Tetragonal Bi2Ga2AlN5 from first principles

This crystal was built from In2Ga2AlN5 (I-4m2; itself made from GaN by substitution) by replacing In by Bi.

Method
We optimised the atoms and lattice with plane-wave PBEsol, keeping the symmetry. For comparison we relaxed it with the machine-learned potential PET-OMAD-S and r2SCAN.

Computing times, on virtual CPUs of a shared Intel Xeon (Granite Rapids) server
Method | k-points | One run
PBEsol | 11×11×11 | 3.6 min on 1 CPU
r2SCAN | 11×11×11 | 2.1 min on 2 CPUs
PET-OMAD-S | n/a | under 1 s on 1 CPU
One run is the wall time to compute the 10-atom cell from scratch, at fixed geometry with those k-points, plus any analysis of its bands, orbitals and charges, which differs between methods.

A machine-learned potential finds that this structure, once disturbed, distorts and gains at least 67 meV per atom. The density of states is a broadened average over interpolated bands, and can be 20% or more from the value at the Fermi level itself.

Structure
The crystal is tetragonal (I-4m2). Its primitive cell in fractional coordinates:
a, b, c = 12.833, 12.833, 12.833 Å; α, β, γ = 164.91°, 164.91°, 21.4°
N 0.6679 0.1679 0.5
N 0.25 0.75 0.5
N 0.8321 0.3321 0.5
N 0.4627 0.9627 0.5
N 0.0373 0.5373 0.5
Al 0 0 0
Ga 0.2087 0.2087 0
Ga 0.7913 0.7913 0
Bi 0.6031 0.6031 0
Bi 0.3969 0.3969 0

Stability
At 0 K, PET-OMAD-S finds it unstable, with imaginary vibration at the zone centre (down to 115i cm⁻¹).

Properties
Method | Formation energy (eV/atom) | Volume per atom (Å³) | Density of states at E_F (states/eV per atom)
PBEsol | 0.001 | 14.32 | 0.15
PET-OMAD-S | −0.044 | 14.28 | n/a
r2SCAN | 0.007 | 14.39 | 0.07

It has no band gap in PBEsol, and the states at the Fermi level are mainly N p. With 15×15×15 k-points in place of 11×11×11, PBEsol gives a density of states at E_F of 0.19 states/eV per atom.